Relaxed structures: InGaSb2

One point defect at a time was put into InGaSb2: Ga vacancy; Sb vacancy. The perfect cell has 32 atoms. Its lattice was held, and the atoms relaxed.

A neutral Sb vacancy in InGaSb2 (P-4m2), 32-atom cell, relaxed in PBE (VASP):
{"group": "Fmm2", "cell": {"a": 18.159, "b": 18.159, "c": 12.887}, "sites": [["Ga", "8d", 0.1252, 0, 0.6243], ["Ga", "8d", 0.1494, 0, 0.1061], ["Ga", "16e", 0.1209, 0.2477, 0.6303], ["In", "8c", 0, 0.088, 0.3575], ["In", "8c", 0, 0.1277, 0.8719], ["In", "16e", 0.2455, 0.1284, 0.3804], ["Sb", "4a", 0, 0, 0.7412], ["Sb", "8b", 0.25, 0.25, 0.2404], ["Sb", "8c", 0, 0.2369, 0.2527], ["Sb", "8d", 0.246, 0, 0.751], ["Sb", "16e", 0.1177, 0.1241, 0.5075], ["Sb", "16e", 0.1244, 0.1282, 0.009]]}
